Relaxed structures: Rb2MgHF3

The outermost plane of Rb on both faces of a (100) film of Rb2MgHF3 was replaced by K, Cs or Tl. The film has 35 atoms in its cell. They relaxed, at the in-plane lattice that an earlier step gave it.

A (100) film of Rb2MgHF3, about 10 Å thick ({100} on the underlying tetragonal axes), relaxed in PBEsol:
35
Lattice="13.7659 0 0 0 4.0707 0 0 0 21.0792" pbc="T T F"
H 0 0 6.434
F 6.883 0 6.525
Rb 2.149 2.035 6.527
Rb 11.617 2.035 6.527
F 4.924 2.035 6.584
F 8.842 2.035 6.584
Mg 6.883 2.035 6.685
Mg 0 0 8.452
F 2.011 0 8.459
Rb 4.86 0 8.499
Rb 8.906 0 8.499
F 11.755 0 8.459
F 0 2.035 8.489
H 6.883 2.035 8.595
H 0 0 10.54
F 6.883 0 10.54
Rb 2.042 2.035 10.54
F 4.861 2.035 10.54
Mg 6.883 2.035 10.54
F 8.904 2.035 10.54
Rb 11.724 2.035 10.54
H 6.883 2.035 12.484
Mg 0 0 12.627
F 2.011 0 12.621
Rb 4.86 0 12.58
Rb 8.906 0 12.58
F 11.755 0 12.621
F 0 2.035 12.59
Mg 6.883 2.035 14.394
F 4.924 2.035 14.495
F 8.842 2.035 14.495
H 0 0 14.645
F 6.883 0 14.554
Rb 2.149 2.035 14.552
Rb 11.617 2.035 14.552

A (100) film of Rb2MgHF3, about 10 Å thick ({100} on the underlying tetragonal axes), relaxed in r2SCAN:
35
Lattice="13.7659 0 0 0 4.0707 0 0 0 21.0792" pbc="T T F"
H 0 0 6.421
F 6.883 0 6.536
Rb 2.16 2.035 6.498
Rb 11.606 2.035 6.498
F 4.936 2.035 6.562
F 8.83 2.035 6.562
Mg 6.883 2.035 6.687
Mg 0 0 8.446
F 1.998 0 8.454
Rb 4.838 0 8.499
Rb 8.928 0 8.499
F 11.768 0 8.454
F 0 2.035 8.478
H 6.883 2.035 8.594
H 0 0 10.54
F 6.883 0 10.54
Rb 2.051 2.035 10.54
F 4.872 2.035 10.54
Mg 6.883 2.035 10.54
F 8.894 2.035 10.54
Rb 11.715 2.035 10.54
H 6.883 2.035 12.486
Mg 0 0 12.633
F 1.998 0 12.625
Rb 4.838 0 12.58
Rb 8.928 0 12.58
F 11.768 0 12.625
F 0 2.035 12.601
Mg 6.883 2.035 14.392
F 6.883 0 14.544
F 4.936 2.035 14.517
F 8.83 2.035 14.517
Rb 2.16 2.035 14.581
Rb 11.606 2.035 14.581
H 0 0 14.658

A (100) film of Rb2MgHF3, about 10 Å thick ({100} on the underlying tetragonal axes), with K for the outermost Rb, relaxed in PBEsol:
35
Lattice="13.7659 0 0 0 4.0707 0 0 0 21.2166" pbc="T T F"
H 0 0 6.512
F 6.883 0 6.587
K 2.134 2.035 6.745
F 4.901 2.035 6.687
F 8.865 2.035 6.687
K 11.632 2.035 6.745
Mg 6.883 2.035 6.755
Mg 0 0 8.505
F 2.014 0 8.505
F 11.752 0 8.505
Rb 4.864 0 8.566
Rb 8.902 0 8.566
F 0 2.035 8.554
H 6.883 2.035 8.664
H 0 0 10.608
F 6.883 0 10.608
Rb 2.048 2.035 10.608
F 4.857 2.035 10.608
Mg 6.883 2.035 10.608
F 8.909 2.035 10.608
Rb 11.718 2.035 10.608
H 6.883 2.035 12.552
Mg 0 0 12.711
F 2.014 0 12.712
Rb 4.864 0 12.651
Rb 8.902 0 12.651
F 11.752 0 12.712
F 0 2.035 12.663
K 2.134 2.035 14.471
F 4.901 2.035 14.53
Mg 6.883 2.035 14.461
F 8.865 2.035 14.53
K 11.632 2.035 14.471
F 6.883 0 14.629
H 0 0 14.704

A (100) film of Rb2MgHF3, about 10 Å thick ({100} on the underlying tetragonal axes), with K for the outermost Rb, relaxed in r2SCAN:
35
Lattice="13.7659 0 0 0 4.0707 0 0 0 21.2166" pbc="T T F"
H 0 0 6.5
F 6.883 0 6.598
K 2.143 2.035 6.724
F 4.91 2.035 6.668
F 8.856 2.035 6.668
K 11.623 2.035 6.724
Mg 6.883 2.035 6.758
Mg 0 0 8.494
F 2.001 0 8.499
F 11.765 0 8.499
F 0 2.035 8.541
Rb 4.844 0 8.567
Rb 8.922 0 8.567
H 6.883 2.035 8.664
H 0 0 10.608
F 6.883 0 10.608
Rb 2.054 2.035 10.608
F 4.868 2.035 10.608
Mg 6.883 2.035 10.608
F 8.898 2.035 10.608
Rb 11.712 2.035 10.608
Rb 4.844 0 12.649
Rb 8.922 0 12.649
H 6.883 2.035 12.553
Mg 0 0 12.723
F 2.001 0 12.717
F 11.765 0 12.717
F 0 2.035 12.676
K 2.143 2.035 14.493
F 4.91 2.035 14.548
Mg 6.883 2.035 14.459
F 8.856 2.035 14.548
K 11.623 2.035 14.493
F 6.883 0 14.619
H 0 0 14.717

A (100) film of Rb2MgHF3, about 10 Å thick ({100} on the underlying tetragonal axes), with Cs for the outermost Rb, relaxed in PBEsol:
35
Lattice="13.7659 0 0 0 4.0707 0 0 0 21.2166" pbc="T T F"
Cs 2.157 2.035 6.396
Cs 11.609 2.035 6.396
H 0 0 6.514
F 6.883 0 6.607
F 4.95 2.035 6.625
F 8.816 2.035 6.625
Mg 6.883 2.035 6.761
Mg 0 0 8.534
F 2.009 0 8.542
F 11.757 0 8.542
Rb 4.851 0 8.574
Rb 8.915 0 8.574
F 0 2.035 8.559
H 6.883 2.035 8.666
H 0 0 10.608
F 6.883 0 10.608
Rb 2.037 2.035 10.608
F 4.864 2.035 10.608
Mg 6.883 2.035 10.608
F 8.902 2.035 10.608
Rb 11.729 2.035 10.608
Rb 4.851 0 12.643
Rb 8.915 0 12.643
H 6.883 2.035 12.55
Mg 0 0 12.683
F 2.009 0 12.675
F 11.757 0 12.675
F 0 2.035 12.658
Mg 6.883 2.035 14.456
F 6.883 0 14.609
F 4.95 2.035 14.592
F 8.816 2.035 14.592
H 0 0 14.703
Cs 2.157 2.035 14.821
Cs 11.609 2.035 14.821

A (100) film of Rb2MgHF3, about 10 Å thick ({100} on the underlying tetragonal axes), with Cs for the outermost Rb, relaxed in r2SCAN:
35
Lattice="13.7659 0 0 0 4.0707 0 0 0 21.2166" pbc="T T F"
Cs 2.169 2.035 6.346
Cs 11.597 2.035 6.346
H 0 0 6.501
F 6.883 0 6.621
F 4.966 2.035 6.6
F 8.8 2.035 6.6
Mg 6.883 2.035 6.767
Mg 0 0 8.53
F 1.995 0 8.536
F 11.771 0 8.536
F 0 2.035 8.548
Rb 4.827 0 8.573
Rb 8.939 0 8.573
H 6.883 2.035 8.667
H 0 0 10.608
F 6.883 0 10.608
Rb 2.046 2.035 10.608
F 4.875 2.035 10.608
Mg 6.883 2.035 10.608
F 8.891 2.035 10.608
Rb 11.72 2.035 10.608
H 6.883 2.035 12.55
Rb 4.827 0 12.643
Rb 8.939 0 12.643
Mg 0 0 12.687
F 1.995 0 12.681
F 11.771 0 12.681
F 0 2.035 12.669
Mg 6.883 2.035 14.45
F 6.883 0 14.596
F 4.966 2.035 14.617
F 8.8 2.035 14.617
H 0 0 14.716
Cs 2.169 2.035 14.871
Cs 11.597 2.035 14.871

A (100) film of Rb2MgHF3, about 10 Å thick ({100} on the underlying tetragonal axes), with Tl for the outermost Rb, relaxed in PBEsol:
35
Lattice="13.7659 0 0 0 4.0707 0 0 0 21.2166" pbc="T T F"
H 0 0 6.549
F 6.883 0 6.582
Tl 2.018 2.035 6.582
Tl 11.748 2.035 6.582
F 4.906 2.035 6.688
Mg 6.883 2.035 6.744
F 8.86 2.035 6.688
F 1.987 0 8.536
Rb 4.862 0 8.532
Rb 8.904 0 8.532
F 11.779 0 8.536
Mg 0 0 8.583
F 0 2.035 8.589
H 6.883 2.035 8.661
H 0 0 10.608
F 6.883 0 10.608
Rb 2.129 2.035 10.608
F 4.852 2.035 10.608
Mg 6.883 2.035 10.608
F 8.914 2.035 10.608
Rb 11.637 2.035 10.608
Mg 0 0 12.633
F 0 2.035 12.627
H 6.883 2.035 12.556
F 1.987 0 12.681
Rb 4.862 0 12.685
Rb 8.904 0 12.685
F 11.779 0 12.681
F 4.906 2.035 14.529
Mg 6.883 2.035 14.472
F 8.86 2.035 14.529
F 6.883 0 14.634
Tl 2.018 2.035 14.634
Tl 11.748 2.035 14.634
H 0 0 14.668

A (100) film of Rb2MgHF3, about 10 Å thick ({100} on the underlying tetragonal axes), with Tl for the outermost Rb, relaxed in r2SCAN:
35
Lattice="13.7659 0 0 0 4.0707 0 0 0 21.2166" pbc="T T F"
H 0 0 6.547
F 6.883 0 6.596
Tl 2.044 2.035 6.551
Tl 11.722 2.035 6.551
F 4.918 2.035 6.672
F 8.848 2.035 6.672
Mg 6.883 2.035 6.751
F 1.978 0 8.526
Rb 4.841 0 8.539
Rb 8.925 0 8.539
F 11.788 0 8.526
Mg 0 0 8.572
F 0 2.035 8.573
H 6.883 2.035 8.662
H 0 0 10.608
F 6.883 0 10.608
Rb 2.127 2.035 10.608
F 4.864 2.035 10.608
Mg 6.883 2.035 10.608
F 8.902 2.035 10.608
Rb 11.639 2.035 10.608
Mg 0 0 12.644
F 0 2.035 12.644
H 6.883 2.035 12.555
F 1.978 0 12.69
Rb 4.841 0 12.678
Rb 8.925 0 12.678
F 11.788 0 12.69
F 4.918 2.035 14.545
Mg 6.883 2.035 14.466
F 8.848 2.035 14.545
F 6.883 0 14.62
H 0 0 14.669
Tl 2.044 2.035 14.666
Tl 11.722 2.035 14.666
